Relaxed structures: Zr3MoAl2N2

Films of Zr3MoAl2N2 with (11-20) faces were cut to different thicknesses. Each has the bulk's composition, and bare surfaces. Indices refer to the conventional cell of the ordered crystal (P3m1). The in-plane lattice was held at the bulk's, and all atoms relaxed.

Zr3MoAl2N2 (P3m1), relaxed in r2SCAN+D3(BJ)-ATM:
{"group": "P3m1", "cell": {"a": 3.185, "c": 14.016}, "sites": [["Al", "1b", "1/3", "2/3", 0.2543], ["Al", "1c", "2/3", "1/3", 0.7363], ["Mo", "1b", "1/3", "2/3", 0.5886], ["N", "1a", 0, 0, 0.511], ["N", "1a", 0, 0, 0.9966], ["Zr", "1b", "1/3", "2/3", 0.9033], ["Zr", "1c", "2/3", "1/3", 0.0891], ["Zr", "1c", "2/3", "1/3", 0.4208]]}

The (11-20) surface of Zr3MoAl2N2 (P3m1), 4.8 Å film, relaxed in r2SCAN:
24
Lattice="14.0516 0 0 0 5.5329 0 0 0 16.1782" pbc="T T F"
Zr 7.991 4.474 6.436
Zr 1.187 1.054 6.485
Zr 12.967 4.555 6.49
Al 10.51 0.62 6.627
N 6.91 2.709 6.589
N 0.023 2.782 6.601
Al 3.696 4.885 6.692
Mo 5.85 1.017 6.884
N 0.05 0.053 8.089
Zr 8.303 1.799 8.089
Al 3.582 1.926 8.089
Zr 12.751 1.864 8.089
Zr 1.35 3.742 8.089
Mo 5.728 3.671 8.089
Al 10.485 3.779 8.089
N 7.025 5.367 8.089
Mo 5.85 1.017 9.294
Al 3.696 4.885 9.486
Al 10.51 0.62 9.551
N 6.91 2.709 9.59
N 0.023 2.782 9.577
Zr 1.187 1.054 9.693
Zr 7.991 4.474 9.742
Zr 12.967 4.555 9.689

The (11-20) surface of Zr3MoAl2N2 (P3m1), 4.8 Å film, relaxed in PBEsol:
24
Lattice="13.9662 0 0 0 5.4982 0 0 0 16.1782" pbc="T T F"
Zr 1.188 1.049 6.51
Zr 7.954 4.438 6.472
Zr 12.882 4.527 6.522
Al 10.44 0.643 6.642
N 6.854 2.686 6.568
N 0.024 2.764 6.599
Al 3.678 4.82 6.69
Mo 5.811 1.018 6.872
N 0.06 0.054 8.089
Zr 8.231 1.793 8.089
Zr 12.691 1.845 8.089
Al 3.562 1.936 8.089
Zr 1.329 3.722 8.089
Mo 5.732 3.652 8.089
Al 10.431 3.722 8.089
N 6.947 5.366 8.089
Mo 5.811 1.018 9.307
Al 10.44 0.643 9.536
Al 3.678 4.82 9.488
N 6.854 2.686 9.61
N 0.024 2.764 9.58
Zr 1.188 1.049 9.668
Zr 7.954 4.438 9.706
Zr 12.882 4.527 9.656

The (11-20) surface of Zr3MoAl2N2 (P3m1), 4.8 Å film, relaxed in r2SCAN+D3(BJ)-ATM:
24
Lattice="14.0167 0 0 0 5.5162 0 0 0 16.1782" pbc="T T F"
Zr 7.978 4.462 6.434
Zr 1.188 1.05 6.484
Zr 12.928 4.541 6.486
Al 10.484 0.629 6.625
N 6.896 2.699 6.59
N 0.022 2.774 6.601
Al 3.685 4.863 6.692
Mo 5.831 1.012 6.885
N 0.048 0.052 8.089
Zr 8.286 1.793 8.089
Al 3.571 1.918 8.089
Zr 12.715 1.858 8.089
Zr 1.347 3.731 8.089
Mo 5.713 3.66 8.089
Al 10.458 3.773 8.089
N 7.011 5.35 8.089
Mo 5.831 1.012 9.293
Al 3.685 4.863 9.486
Al 10.484 0.629 9.553
N 6.896 2.699 9.589
N 0.022 2.774 9.577
Zr 1.188 1.05 9.694
Zr 7.978 4.462 9.744
Zr 12.928 4.541 9.692

The (11-20) surface of Zr3MoAl2N2 (P3m1), 6.4 Å film, relaxed in r2SCAN:
32
Lattice="14.0516 0 0 0 5.5329 0 0 0 17.7673" pbc="T T F"
Zr 1.203 1.061 6.445
Zr 7.92 4.5 6.418
Zr 12.965 4.501 6.422
N 6.887 2.728 6.619
N 0.038 2.769 6.615
Al 10.523 0.543 6.934
Mo 5.873 1.041 6.863
Al 3.684 4.934 6.934
Al 10.499 3.59 7.872
N 0.044 0.023 8.002
Al 3.623 1.979 7.986
Zr 8.249 1.827 8.077
Zr 12.799 1.847 8.113
Zr 1.327 3.729 8.1
N 6.996 5.455 8.11
Mo 5.728 3.736 8.246
Mo 5.728 0.97 9.521
Zr 1.327 0.963 9.667
N 6.996 2.688 9.657
Zr 8.249 4.594 9.691
Zr 12.799 4.613 9.654
N 0.044 2.789 9.766
Al 3.623 4.745 9.782
Al 10.499 0.823 9.895
Al 3.684 2.167 10.833
Al 10.523 3.31 10.834
Mo 5.873 3.808 10.904
N 6.887 5.495 11.149
N 0.038 0.003 11.152
Zr 7.92 1.734 11.349
Zr 12.965 1.734 11.346
Zr 1.203 3.828 11.322

The (11-20) surface of Zr3MoAl2N2 (P3m1), 6.4 Å film, relaxed in PBEsol:
32
Lattice="13.9662 0 0 0 5.4982 0 0 0 17.7673" pbc="T T F"
Zr 7.871 4.466 6.435
Zr 1.214 1.056 6.484
Zr 12.887 4.484 6.455
N 6.84 2.689 6.579
N 0.041 2.755 6.615
Mo 5.823 1.032 6.832
Al 10.445 0.57 6.945
Al 3.668 4.864 6.876
Al 10.431 3.565 7.875
N 0.052 0.029 8.014
Al 3.627 1.947 8.02
Zr 8.166 1.829 8.1
Zr 12.74 1.837 8.126
Zr 1.313 3.709 8.108
N 6.913 5.457 8.103
Mo 5.733 3.695 8.19
Mo 5.733 0.946 9.577
Zr 12.74 4.586 9.641
Zr 1.313 0.96 9.66
N 6.913 2.708 9.665
Zr 8.166 4.578 9.667
Al 3.627 4.696 9.747
N 0.052 2.778 9.753
Al 10.431 0.816 9.892
Al 10.445 3.319 10.822
Al 3.668 2.115 10.891
Mo 5.823 3.781 10.935
N 0.041 0.006 11.153
N 6.84 5.438 11.189
Zr 7.871 1.717 11.332
Zr 12.887 1.735 11.312
Zr 1.214 3.805 11.283

The (11-20) surface of Zr3MoAl2N2 (P3m1), 6.4 Å film, relaxed in r2SCAN+D3(BJ)-ATM:
32
Lattice="14.0167 0 0 0 5.5162 0 0 0 17.7673" pbc="T T F"
Zr 1.208 1.058 6.447
Zr 7.903 4.488 6.418
Zr 12.93 4.491 6.422
N 6.872 2.715 6.614
N 0.038 2.762 6.616
Al 10.494 0.547 6.942
Mo 5.851 1.036 6.857
Al 3.675 4.909 6.923
Al 10.473 3.581 7.871
N 0.046 0.024 8.003
Al 3.617 1.964 7.995
Zr 8.228 1.825 8.082
Zr 12.766 1.843 8.115
Zr 1.327 3.718 8.101
N 6.974 5.445 8.108
Mo 5.713 3.723 8.237
Mo 5.713 0.964 9.53
Zr 1.327 0.96 9.667
N 6.974 2.687 9.659
Zr 8.228 4.583 9.685
Zr 12.766 4.602 9.652
N 0.046 2.782 9.765
Al 3.617 4.722 9.772
Al 10.473 0.823 9.896
Al 3.675 2.151 10.844
Al 10.494 3.305 10.825
Mo 5.851 3.794 10.911
N 0.038 0.003 11.151
N 6.872 5.473 11.154
Zr 7.903 1.73 11.35
Zr 12.93 1.733 11.346
Zr 1.208 3.816 11.32

The (11-20) surface of Zr3MoAl2N2 (P3m1), 7.9 Å film, relaxed in r2SCAN:
40
Lattice="14.0516 0 0 0 5.5329 0 0 0 19.3564" pbc="T T F"
Zr 7.827 4.491 6.439
Zr 13 4.529 6.401
Zr 1.292 1.068 6.469
N 6.792 2.708 6.539
N 0.099 2.794 6.547
Al 3.707 4.903 6.817
Mo 5.79 1.037 6.946
Al 10.475 0.469 7.065
Al 10.503 3.455 7.646
Zr 8.144 1.845 8.025
Zr 12.86 1.843 8.003
N 0.033 5.516 8.004
Zr 1.343 3.733 8.074
Al 3.635 1.895 8.248
Mo 5.754 3.687 8.231
N 6.983 5.436 8.202
Zr 1.226 0.926 9.678
Mo 5.839 0.942 9.678
Al 10.518 1.464 9.678
N 7.031 2.811 9.678
N 14.043 2.804 9.678
Zr 8.5 4.635 9.678
Zr 12.647 4.614 9.678
Al 3.676 4.708 9.678
Al 3.635 1.895 11.108
Mo 5.754 3.687 11.126
N 6.983 5.436 11.154
Zr 8.144 1.845 11.331
Zr 1.343 3.733 11.282
Zr 12.86 1.843 11.354
N 0.033 5.516 11.352
Al 10.503 3.455 11.71
Al 10.475 0.469 12.291
Mo 5.79 1.037 12.41
Al 3.707 4.903 12.539
N 6.792 2.708 12.818
N 0.099 2.794 12.81
Zr 1.292 1.068 12.887
Zr 7.827 4.491 12.917
Zr 13 4.529 12.955

The (11-20) surface of Zr3MoAl2N2 (P3m1), 7.9 Å film, relaxed in PBEsol:
40
Lattice="13.9662 0 0 0 5.4982 0 0 0 19.3564" pbc="T T F"
Zr 12.915 4.501 6.44
Zr 1.284 1.054 6.508
N 6.74 2.685 6.53
Zr 7.796 4.453 6.452
N 0.094 2.768 6.554
Al 3.69 4.822 6.808
Mo 5.753 1.024 6.938
Al 10.408 0.526 6.962
Al 10.441 3.489 7.746
Zr 8.103 1.837 8.032
Zr 12.775 1.831 8.015
N 0.036 5.495 8.02
Zr 1.321 3.711 8.082
Al 3.616 1.899 8.233
Mo 5.756 3.652 8.204
N 6.917 5.428 8.184
Zr 1.225 0.922 9.678
Mo 5.814 0.963 9.678
Al 10.45 1.304 9.678
N 6.97 2.781 9.678
N 13.963 2.78 9.678
Zr 8.349 4.604 9.678
Zr 12.647 4.593 9.678
Al 3.667 4.665 9.678
Al 3.616 1.899 11.124
Mo 5.756 3.652 11.153
N 6.917 5.428 11.172
Zr 8.103 1.837 11.324
Zr 12.775 1.831 11.341
Zr 1.321 3.711 11.274
N 0.036 5.495 11.336
Al 10.441 3.489 11.611
Al 10.408 0.526 12.394
Mo 5.753 1.024 12.419
Al 3.69 4.822 12.548
Zr 1.284 1.054 12.848
N 6.74 2.685 12.826
N 0.094 2.768 12.802
Zr 7.796 4.453 12.904
Zr 12.915 4.501 12.916

The (11-20) surface of Zr3MoAl2N2 (P3m1), 7.9 Å film, relaxed in r2SCAN+D3(BJ)-ATM:
40
Lattice="14.0167 0 0 0 5.5162 0 0 0 19.3564" pbc="T T F"
Zr 7.811 4.482 6.441
Zr 12.966 4.518 6.401
Zr 1.298 1.066 6.473
N 6.776 2.703 6.543
N 0.098 2.784 6.548
Al 3.699 4.875 6.821
Mo 5.769 1.036 6.949
Al 10.45 0.467 7.079
Al 10.476 3.443 7.647
Zr 8.125 1.84 8.03
Zr 12.827 1.839 8.006
N 0.031 5.5 8.006
Zr 1.341 3.722 8.079
Mo 5.737 3.682 8.247
N 6.969 5.418 8.205
Al 3.622 1.888 8.252
Zr 1.223 0.922 9.678
Mo 5.816 0.93 9.678
Al 10.492 1.469 9.678
N 7.024 2.794 9.678
N 14.004 2.797 9.678
Zr 8.5 4.623 9.678
Zr 12.599 4.601 9.678
Al 3.66 4.696 9.678
Al 3.622 1.888 11.105
Mo 5.737 3.682 11.109
N 6.969 5.418 11.151
Zr 8.125 1.84 11.326
Zr 1.341 3.722 11.278
Zr 12.827 1.839 11.35
N 0.031 5.5 11.351
Al 10.476 3.443 11.71
Al 10.45 0.467 12.278
Mo 5.769 1.036 12.408
Al 3.699 4.875 12.536
N 6.776 2.703 12.814
N 0.098 2.784 12.809
Zr 1.298 1.066 12.884
Zr 7.811 4.482 12.915
Zr 12.966 4.518 12.955
